Relaxed structures: CuAl7

The amount of Si in strained CuAl7 was varied, by putting it in place of one Al atom (site 3 of 4) in cells of 32 and 8 atoms. In each cell the atoms and the lattice normal to the strained plane relaxed.

CuAl7 (C2/m), under -3.6% of biaxial strain in the (001) plane ({111} on the underlying cubic axes), relaxed in PBEsol (Quantum ESPRESSO):
{"group": "C2/m", "cell": {"a": 9.349, "b": 5.42, "c": 4.948, "beta": 108.87}, "sites": [["Al", "2c", 0, 0, 0.5], ["Al", "4f", 0.25, 0.25, 0.5], ["Al", "4g", 0, 0.2516, 0], ["Al", "4i", 0.246, 0.5, 0.9859], ["Cu", "2d", 0, 0.5, 0.5]]}

CuAl7 (C2/m), under -3.6% of biaxial strain in the (001) plane ({111} on the underlying cubic axes), relaxed in r2SCAN (VASP):
{"group": "C2/m", "cell": {"a": 9.348, "b": 5.42, "c": 4.907, "beta": 108.72}, "sites": [["Al", "2c", 0, 0, 0.5], ["Al", "4f", 0.25, 0.25, 0.5], ["Al", "4g", 0, 0.2516, 0], ["Al", "4i", 0.2466, 0.5, 0.988], ["Cu", "2d", 0, 0.5, 0.5]]}

CuAl7 (C2/m), under -3.6% of biaxial strain in the (001) plane ({111} on the underlying cubic axes), relaxed in LDA (CP2K):
{"group": "C2/m", "cell": {"a": 9.348, "b": 5.42, "c": 4.843, "beta": 108.8}, "sites": [["Al", "2c", 0, 0, 0.5], ["Al", "4f", 0.25, 0.25, 0.5], ["Al", "4g", 0, 0.2523, 0], ["Al", "4i", 0.2462, 0.5, 0.9872], ["Cu", "2d", 0, 0.5, 0.5]]}

Si substituting for Al (site 3 of 4) in CuAl7 (C2/m), under -3.6% of biaxial strain in the (001) plane ({111} on the underlying cubic axes), 3.57% Si, relaxed in PBEsol (Quantum ESPRESSO):
32
Lattice="-1.3756 -5.452 -4.6554 -4.0618 -3.9263 4.6862 -8.0873 4.6888 0.0414" pbc="T T T"
Al -7.428 -1.936 -4.551
Al -4.74 -5.072 -2.312
Cu -11.484 -2.719 -2.273
Al -8.774 -2.715 -2.277
Cu -6.094 -2.743 -2.295
Al -3.389 -2.726 -2.314
Al -10.1 -0.369 -2.27
Si -7.433 -0.382 -2.293
Al -4.765 -0.395 -2.316
Al -8.809 -5.871 0.04
Al -3.401 -5.871 0.011
Al -10.156 -3.509 -0.007
Al -7.439 -3.507 0.048
Al -4.75 -3.511 -0.032
Al -6.091 -1.183 0.009
Al -7.438 1.172 -0.035
Al -4.725 1.177 0.009
Al -6.091 -5.868 0.091
Al -12.836 -3.507 0.092
Al -8.772 -1.18 0.108
Al -3.37 -1.179 0.071
Al -10.119 1.181 0.06
Al -8.765 3.511 0.061
Cu -4.746 -6.636 2.354
Al -6.1 -4.307 2.371
Al -10.154 -1.975 2.378
Cu -7.444 -1.971 2.374
Al -4.732 -1.963 2.357
Al -11.475 0.381 2.399
Al -8.776 0.381 2.378
Al -6.077 0.381 2.357
Al -6.095 -2.748 4.643

Si substituting for Al (site 3 of 4) in CuAl7 (C2/m), under -3.6% of biaxial strain in the (001) plane ({111} on the underlying cubic axes), 3.57% Si, relaxed in LDA (CP2K):
32
Lattice="-1.3712 -5.4561 -4.5654 -4.0663 -3.9222 4.5925 -8.0871 4.6887 0.0536" pbc="T T T"
Al -7.421 -1.94 -4.457
Al -4.738 -5.076 -2.265
Cu -6.088 -2.754 -2.253
Al -3.387 -2.728 -2.266
Al -4.76 -0.396 -2.264
Al -8.772 -2.72 -2.227
Al -10.102 -0.372 -2.214
Si -7.431 -0.384 -2.239
Al -8.811 -5.872 0.046
Al -3.403 -5.874 0.01
Al -10.157 -3.507 -0.001
Al -4.753 -3.509 -0.031
Al -6.092 -1.186 0.015
Al -7.44 1.173 -0.021
Al -4.726 1.179 0.017
Al -6.088 -5.869 0.092
Al -12.835 -3.503 0.099
Al -7.437 -3.504 0.051
Al -8.77 -1.183 0.115
Al -3.369 -1.18 0.073
Al -10.116 1.182 0.068
Al -8.764 3.51 0.07
Cu -4.753 -6.624 2.314
Al -6.102 -4.303 2.326
Al -10.155 -1.969 2.341
Cu -7.447 -1.966 2.339
Al -4.735 -1.961 2.313
Al -8.778 0.383 2.34
Al -6.08 0.381 2.318
Cu -10.109 2.732 2.34
Al -11.477 0.385 2.362
Al -6.1 -2.743 4.553

Si substituting for Al (site 3 of 4) in CuAl7 (C2/m), under -3.6% of biaxial strain in the (001) plane ({111} on the underlying cubic axes), 14.3% Si, relaxed in PBEsol (Quantum ESPRESSO):
8
Lattice="-1.3806 0.7565 4.6505 2.6849 -4.6886 -0.028 5.4029 -0.0002 -0.0696" pbc="T T T"
Al 3.369 -3.507 -0.014
Al 2.035 -1.173 0.053
Al 0.652 -1.966 2.311
Cu 3.354 -1.966 2.276
Al -0.69 0.378 2.325
Si 2.011 0.378 2.29
Al 4.672 -2.759 4.5
Al 3.338 -0.425 4.567

Si substituting for Al (site 3 of 4) in CuAl7 (C2/m), under -3.6% of biaxial strain in the (001) plane ({111} on the underlying cubic axes), 14.3% Si, relaxed in r2SCAN (VASP):
8
Lattice="-1.3735 0.757 4.6059 2.6848 -4.6885 -0.0243 5.4027 -0.0002 -0.0608" pbc="T T T"
Al 3.369 -3.508 -0.01
Al 2.033 -1.172 0.046
Al 0.656 -1.966 2.291
Cu 3.357 -1.966 2.26
Al -0.687 0.378 2.303
Si 2.015 0.378 2.273
Al 4.681 -2.76 4.475
Al 3.345 -0.424 4.531

Si substituting for Al (site 3 of 4) in CuAl7 (C2/m), under -3.6% of biaxial strain in the (001) plane ({111} on the underlying cubic axes), 14.3% Si, relaxed in LDA (CP2K):
8
Lattice="-1.3691 0.7547 4.5474 2.6848 -4.6885 -0.0192 5.4027 -0.0001 -0.0549" pbc="T T T"
Al 3.37 -3.504 -0.011
Al 2.036 -1.172 0.051
Cu 3.359 -1.967 2.237
Si 2.017 0.377 2.246
Al 0.658 -1.967 2.264
Al -0.685 0.377 2.274
Al 4.682 -2.762 4.422
Al 3.348 -0.43 4.484
